Crystal record: HfW2MoN4 (P-3m1)

The starting structure is that of MoN (P6_3/mmc), with 1/2 of the Mo replaced by W and 1/4 of the Mo replaced by Hf in one ordered arrangement.

How was it computed?
Structure relaxed by r2SCAN in the program VASP. Relaxed separately: PBEsol (VASP) and the machine-learned potential PET-MAD-S 1.6.

Computing times, on virtual CPUs of a shared server
Method | k-points | One run
r2SCAN (VASP) | 15×15×3 | not given
r2SCAN (GPAW) | 15×15×3 | 3.4 min on 8 CPUs
PBEsol (VASP) | 15×15×3 | not given
PET-MAD-S 1.6 | n/a | under 1 s on 1 CPU
One run is the wall time to compute the 8-atom cell from scratch, at fixed geometry with those k-points, plus any analysis of its bands, orbitals and charges, which differs between methods.

A machine-learned potential finds that this structure, once disturbed, distorts and gains at least 14 meV per atom. The density of states is a broadened average over interpolated bands, and can be 20% or more from the value at the Fermi level itself.

Where are the atoms?
The crystal is trigonal, P-3m1 (No. 164), with a = 2.886 Å, c = 11.590 Å. Its sites are N 2d (1/3, 2/3, 0.1235), 2d (2/3, 1/3, 0.3681); Mo 1a (0, 0, 0); Hf 1b (0, 0, 1/2); W 2c (0, 0, 0.2457).

What is known of its stability?
At 0 K, PET-MAD-S 1.6 finds it unstable, with imaginary vibration in a supercell of 32 atoms (down to 220i cm⁻¹).

What does the calculation predict?
Formation energy (eV/atom): r2SCAN gives −0.636, PBEsol gives −0.750, PET-MAD-S 1.6 gives −0.623
Volume per atom (Å³): r2SCAN gives 10.45, PBEsol gives 10.27, PET-MAD-S 1.6 gives 10.43
Bulk modulus (GPa): PET-MAD-S 1.6 gives 312
Density of states at E_F (states/eV per atom): r2SCAN gives 0.33, PBEsol gives 0.35

It has no band gap in r2SCAN, and the states at the Fermi level are mainly W d and Mo d.